Relaxed structures: WAl5

In WAl5, one W atom in 8 was replaced by Y or Ir. All runs used one cell of 48 atoms, in which the atoms and the lattice relaxed.

WAl5 (P6322), relaxed in r2SCAN+D3(BJ)-ATM:
{"group": "P6_322", "cell": {"a": 4.85, "c": 8.804}, "sites": [["Al", "2b", 0, 0, 0.25], ["Al", "2c", "1/3", "2/3", 0.25], ["Al", "6g", 0, 0.3369, 0], ["W", "2d", "1/3", "2/3", 0.75]]}

Y substituting for W in WAl5 (P6322), 1 in 8, relaxed in r2SCAN:
{"group": "P312", "cell": {"a": 9.819, "c": 8.921}, "sites": [["Al", "1b", 0, 0, 0.5], ["Al", "1c", "1/3", "2/3", 0], ["Al", "1e", "2/3", "1/3", 0], ["Al", "1f", "2/3", "1/3", 0.5], ["Al", "3j", 0.1656, 0.3312, 0], ["Al", "3j", 0.3333, 0.1666, 0], ["Al", "3k", 0.1603, 0.3206, 0.5], ["Al", "3k", 0.5058, 0.0115, 0.5], ["Al", "6l", 0.0078, 0.3427, 0.2535], ["Al", "6l", 0.1587, 0.4957, 0.7569], ["Al", "6l", 0.1682, 0.008, 0.7523], ["Al", "6l", 0.4973, 0.1699, 0.7519], ["W", "1a", 0, 0, 0], ["W", "3j", 0.5024, 0.0047, 0], ["W", "3k", 0.3326, 0.1663, 0.5], ["Y", "1d", "1/3", "2/3", 0.5]]}

Y substituting for W in WAl5 (P6322), 1 in 8, relaxed in PBEsol:
{"group": "P312", "cell": {"a": 9.828, "c": 8.919}, "sites": [["Al", "1a", 0, 0, 0], ["Al", "1b", 0, 0, 0.5], ["Al", "1d", "1/3", "2/3", 0.5], ["Al", "1e", "2/3", "1/3", 0], ["Al", "3j", 0.0021, 0.5011, 0], ["Al", "3j", 0.1666, 0.3332, 0], ["Al", "3k", 0.0122, 0.5061, 0.5], ["Al", "3k", 0.3223, 0.1612, 0.5], ["Al", "6l", 0.0055, 0.1697, 0.7518], ["Al", "6l", 0.1735, 0.4983, 0.7523], ["Al", "6l", 0.3403, 0.009, 0.2532], ["Al", "6l", 0.4926, 0.1631, 0.7567], ["W", "1c", "1/3", "2/3", 0], ["W", "3j", 0.3288, 0.1644, 0], ["W", "3k", 0.167, 0.334, 0.5], ["Y", "1f", "2/3", "1/3", 0.5]]}

Y substituting for W in WAl5 (P6322), 1 in 8, relaxed in r2SCAN+D3(BJ)-ATM:
{"group": "P312", "cell": {"a": 9.779, "c": 8.891}, "sites": [["Al", "1b", 0, 0, 0.5], ["Al", "1c", "1/3", "2/3", 0], ["Al", "1e", "2/3", "1/3", 0], ["Al", "1f", "2/3", "1/3", 0.5], ["Al", "3j", 0.1657, 0.3313, 0], ["Al", "3j", 0.3332, 0.1666, 0], ["Al", "3k", 0.1605, 0.3209, 0.5], ["Al", "3k", 0.5056, 0.0113, 0.5], ["Al", "6l", 0.0078, 0.3425, 0.2534], ["Al", "6l", 0.159, 0.4958, 0.7566], ["Al", "6l", 0.1682, 0.0076, 0.7523], ["Al", "6l", 0.4975, 0.17, 0.7518], ["W", "1a", 0, 0, 0], ["W", "3j", 0.5023, 0.0046, 0], ["W", "3k", 0.3326, 0.1663, 0.5], ["Y", "1d", "1/3", "2/3", 0.5]]}

Y substituting for W in WAl5 (P6322), 1 in 8, relaxed in HSE06:
{"group": "P312", "cell": {"a": 9.842, "c": 8.921}, "sites": [["Al", "1b", 0, 0, 0.5], ["Al", "1c", "1/3", "2/3", 0], ["Al", "1d", "1/3", "2/3", 0.5], ["Al", "1e", "2/3", "1/3", 0], ["Al", "3j", 0.172, 0.3441, 0], ["Al", "3j", 0.3458, 0.1729, 0], ["Al", "3k", 0.0002, 0.5001, 0.5], ["Al", "3k", 0.3353, 0.1676, 0.5], ["Al", "6l", 0.0018, 0.3253, 0.7538], ["Al", "6l", 0.0045, 0.1746, 0.2567], ["Al", "6l", 0.1636, 0.5028, 0.2517], ["Al", "6l", 0.5068, 0.1649, 0.2525], ["W", "1f", "2/3", "1/3", 0.5], ["W", "3j", 0.5005, 0.0011, 0], ["W", "3k", 0.1692, 0.3384, 0.5], ["Y", "1a", 0, 0, 0]]}

Y substituting for W in WAl5 (P6322), 1 in 8, relaxed in HISS:
{"group": "P312", "cell": {"a": 9.806, "c": 8.894}, "sites": [["Al", "1b", 0, 0, 0.5], ["Al", "1c", "1/3", "2/3", 0], ["Al", "1e", "2/3", "1/3", 0], ["Al", "1f", "2/3", "1/3", 0.5], ["Al", "3j", 0.1657, 0.3315, 0], ["Al", "3j", 0.3334, 0.1667, 0], ["Al", "3k", 0.1603, 0.3206, 0.5], ["Al", "3k", 0.5054, 0.0109, 0.5], ["Al", "6l", 0.0084, 0.3433, 0.254], ["Al", "6l", 0.1586, 0.4965, 0.7566], ["Al", "6l", 0.1684, 0.0084, 0.7525], ["Al", "6l", 0.497, 0.1697, 0.7518], ["W", "1a", 0, 0, 0], ["W", "3j", 0.5026, 0.0052, 0], ["W", "3k", 0.3322, 0.1661, 0.5], ["Y", "1d", "1/3", "2/3", 0.5]]}

Ir substituting for W in WAl5 (P6322), 1 in 8, relaxed in r2SCAN:
{"group": "P312", "cell": {"a": 9.724, "c": 8.823}, "sites": [["Al", "1b", 0, 0, 0.5], ["Al", "1c", "1/3", "2/3", 0], ["Al", "1d", "1/3", "2/3", 0.5], ["Al", "1e", "2/3", "1/3", 0], ["Al", "3j", 0.1679, 0.3358, 0], ["Al", "3j", 0.3355, 0.1678, 0], ["Al", "3k", 0.333, 0.1665, 0.5], ["Al", "3k", 0.5001, 0.0003, 0.5], ["Al", "6l", 0.0031, 0.1658, 0.2498], ["Al", "6l", 0.0032, 0.336, 0.7502], ["Al", "6l", 0.1642, 0.4975, 0.2497], ["Al", "6l", 0.5024, 0.166, 0.2499], ["Ir", "1a", 0, 0, 0], ["W", "1f", "2/3", "1/3", 0.5], ["W", "3j", 0.5008, 0.0016, 0], ["W", "3k", 0.1677, 0.3355, 0.5]]}

Ir substituting for W in WAl5 (P6322), 1 in 8, relaxed in PBEsol:
{"group": "P312", "cell": {"a": 9.738, "c": 8.821}, "sites": [["Al", "1a", 0, 0, 0], ["Al", "1d", "1/3", "2/3", 0.5], ["Al", "1e", "2/3", "1/3", 0], ["Al", "1f", "2/3", "1/3", 0.5], ["Al", "3j", 0.1654, 0.3308, 0], ["Al", "3j", 0.5013, 0.0026, 0], ["Al", "3k", 0.1668, 0.3336, 0.5], ["Al", "3k", 0.3332, 0.1666, 0.5], ["Al", "6l", 0.1674, 0.5041, 0.2498], ["Al", "6l", 0.1674, 0.0039, 0.25], ["Al", "6l", 0.337, 0.0028, 0.7503], ["Al", "6l", 0.4971, 0.1638, 0.2497], ["Ir", "1c", "1/3", "2/3", 0], ["W", "1b", 0, 0, 0.5], ["W", "3j", 0.3316, 0.1658, 0], ["W", "3k", 0.5011, 0.0022, 0.5]]}

Ir substituting for W in WAl5 (P6322), 1 in 8, relaxed in r2SCAN+D3(BJ)-ATM:
{"group": "P312", "cell": {"a": 9.687, "c": 8.794}, "sites": [["Al", "1b", 0, 0, 0.5], ["Al", "1c", "1/3", "2/3", 0], ["Al", "1d", "1/3", "2/3", 0.5], ["Al", "1e", "2/3", "1/3", 0], ["Al", "3j", 0.1678, 0.3356, 0], ["Al", "3j", 0.3354, 0.1677, 0], ["Al", "3k", 0.333, 0.1665, 0.5], ["Al", "3k", 0.5001, 0.0003, 0.5], ["Al", "6l", 0.0029, 0.1658, 0.2498], ["Al", "6l", 0.003, 0.3359, 0.7502], ["Al", "6l", 0.1644, 0.4976, 0.2497], ["Al", "6l", 0.5021, 0.166, 0.2499], ["Ir", "1a", 0, 0, 0], ["W", "1f", "2/3", "1/3", 0.5], ["W", "3j", 0.5008, 0.0016, 0], ["W", "3k", 0.1677, 0.3354, 0.5]]}

Ir substituting for W in WAl5 (P6322), 1 in 8, relaxed in HSE06:
{"group": "P312", "cell": {"a": 9.748, "c": 8.818}, "sites": [["Al", "1b", 0, 0, 0.5], ["Al", "1c", "1/3", "2/3", 0], ["Al", "1e", "2/3", "1/3", 0], ["Al", "1f", "2/3", "1/3", 0.5], ["Al", "3j", 0.1667, 0.3335, 0], ["Al", "3j", 0.3333, 0.1667, 0], ["Al", "3k", 0.1653, 0.3305, 0.5], ["Al", "3k", 0.5013, 0.0027, 0.5], ["Al", "6l", 0.1676, 0.5045, 0.75], ["Al", "6l", 0.1676, 0.0044, 0.7499], ["Al", "6l", 0.3375, 0.0028, 0.2506], ["Al", "6l", 0.4971, 0.1636, 0.7496], ["Ir", "1d", "1/3", "2/3", 0.5], ["W", "1a", 0, 0, 0], ["W", "3j", 0.5014, 0.0027, 0], ["W", "3k", 0.3313, 0.1657, 0.5]]}

Ir substituting for W in WAl5 (P6322), 1 in 8, relaxed in HISS:
{"group": "P312", "cell": {"a": 9.71, "c": 8.791}, "sites": [["Al", "1a", 0, 0, 0], ["Al", "1d", "1/3", "2/3", 0.5], ["Al", "1e", "2/3", "1/3", 0], ["Al", "1f", "2/3", "1/3", 0.5], ["Al", "3j", 0.1653, 0.3307, 0], ["Al", "3j", 0.5013, 0.0027, 0], ["Al", "3k", 0.1667, 0.3334, 0.5], ["Al", "3k", 0.3333, 0.1666, 0.5], ["Al", "6l", 0.1676, 0.0041, 0.2498], ["Al", "6l", 0.1677, 0.5045, 0.2502], ["Al", "6l", 0.3374, 0.0028, 0.7506], ["Al", "6l", 0.4972, 0.1637, 0.2496], ["Ir", "1c", "1/3", "2/3", 0], ["W", "1b", 0, 0, 0.5], ["W", "3j", 0.3314, 0.1657, 0], ["W", "3k", 0.5014, 0.0028, 0.5]]}
